Relaxed structures: WS2

The crystal structure of WS2 at 1 GPa was changed from trigonal prismatic (2H) to octahedral (1T) or pyrite. The composition was held, and the atoms and the lattice relaxed at 1 GPa within each structure's symmetry.

WS2 (P63/mmc), at 1 GPa, relaxed in rev-vdW-DF2 (VASP):
{"group": "P6_3/mmc", "cell": {"a": 3.162, "c": 12.211}, "sites": [["S", "4f", "1/3", "2/3", 0.6207], ["W", "2c", "1/3", "2/3", 0.25]]}

WS2 (P-3m1), at 1 GPa, relaxed in rev-vdW-DF2 (VASP):
{"group": "P-3m1", "cell": {"a": 3.197, "c": 5.932}, "sites": [["S", "2d", "1/3", "2/3", 0.2655], ["W", "1a", 0, 0, 0]]}

WS2 (Pa-3), at 1 GPa, relaxed in rev-vdW-DF2 (VASP):
{"group": "Pa-3", "cell": {"a": 5.884}, "sites": [["S", "8c", 0.1415, 0.6415, 0.8585], ["W", "4a", 0, 0, 0]]}
